Relaxed structures: VB2

In VB2, a fraction x of the V atoms was replaced by Ta. Every composition used one cell of 9 atoms with 3 of these sites, and the atoms and the lattice relaxed.

VB2 (P6/mmm), relaxed in rev-vdW-DF2 (CP2K):
{"group": "P6/mmm", "cell": {"a": 2.988, "c": 3.018}, "sites": [["B", "2d", "1/3", "2/3", 0.5], ["V", "1a", 0, 0, 0]]}

TaV2B6 (R-3m), relaxed in r2SCAN (our DFT code):
{"group": "R-3m", "cell": {"a": 5.24, "c": 9.416}, "sites": [["B", "18g", 0, 0.3305, 0.5], ["Ta", "3a", 0, 0, 0], ["V", "6c", 0, 0, 0.3314]]}

TaV2B6 (R-3m), relaxed in rev-vdW-DF2 (CP2K):
{"group": "R-3m", "cell": {"a": 5.237, "c": 9.442}, "sites": [["B", "18g", 0, 0.3306, 0.5], ["Ta", "3a", 0, 0, 0], ["V", "6c", 0, 0, 0.3311]]}
